Crystal record: Ta2NbMo8 (C2/m)

The starting structure is a calculated one from the Alexandria database (agm006027269).

How was it computed?
We optimised the atoms and lattice with plane-wave r2SCAN in our DFT code, keeping the symmetry. We then ran the hybrid HSE06 (our DFT code) on the result. For comparison we relaxed it with PBEsol (our DFT code) and the machine-learned potential PET-OMat-S.

Computing times, on virtual CPUs of a shared AMD EPYC server
Method | k-points | One run
r2SCAN (our DFT code) | 10×5×10 | 2.2 min on 2 CPUs
r2SCAN (VASP) | 10×5×10 | not given
PBEsol (our DFT code) | 10×5×10 | 99 s on 1 CPU
r2SCAN-L (VASP) | 10×5×10 | not given
MVS (VASP) | 10×5×10 | not given
r2SCAN+SOC (our DFT code) | 10×5×10 | 77 s on 8 CPUs
HSE06 (our DFT code) | 10×5×10 | 2.9 min on 16 CPUs
PET-OMat-S | n/a | under 1 s on 1 CPU
One run is the wall time to compute the 11-atom cell from scratch, at fixed geometry with those k-points, plus any analysis of its bands, orbitals and charges, which differs between methods.

HSE06 tends to make a metal's bands too wide and its moments too large, so a GGA is often nearer to measurement. The density of states is a broadened average over interpolated bands, and can be 20% or more from the value at the Fermi level itself.

Where are the atoms?
The crystal is monoclinic (C2/m). Its primitive cell in POSCAR format:
Ta2NbMo8
1.0
0 3.1851 0
-1.8854 0 6.8832
8.1299 -1.5926 -0.0104
Nb Mo Ta
1 8 2
Direct
0 0 0
0.0894 0.4532 0.1787
0.9106 0.5468 0.8213
0.1804 0.9126 0.3608
0.8196 0.0874 0.6392
0.3638 0.819 0.7276
0.6362 0.181 0.2724
0.4545 0.2768 0.9089
0.5455 0.7232 0.0911
0.2735 0.3584 0.547
0.7265 0.6416 0.453

What does the calculation predict?
Property | r2SCAN | HSE06 | PBEsol | PET-OMat-S
Formation energy (eV/atom) | −0.107 | n/a | −0.103 | −0.094
Volume per atom (Å³) | 16.20 | n/a | 15.87 | 16.39
Bulk modulus (GPa) | n/a | n/a | 258 | 233
Density of states within 0.4 eV of E_F (states/eV per atom) | 0.50 | 0.41 | 0.53 | n/a
Shear modulus (GPa) | n/a | n/a | 111 | 91
Debye temperature from elasticity (K) | n/a | n/a | 410 | 373
Highest phonon at Γ (cm⁻¹) | n/a | n/a | 263 | 253

It has no band gap in r2SCAN, and the states at the Fermi level are mainly Mo d. It has none in HSE06 either.

What is known of its stability?
At 0 K, PBEsol finds no imaginary vibration at the zone centre.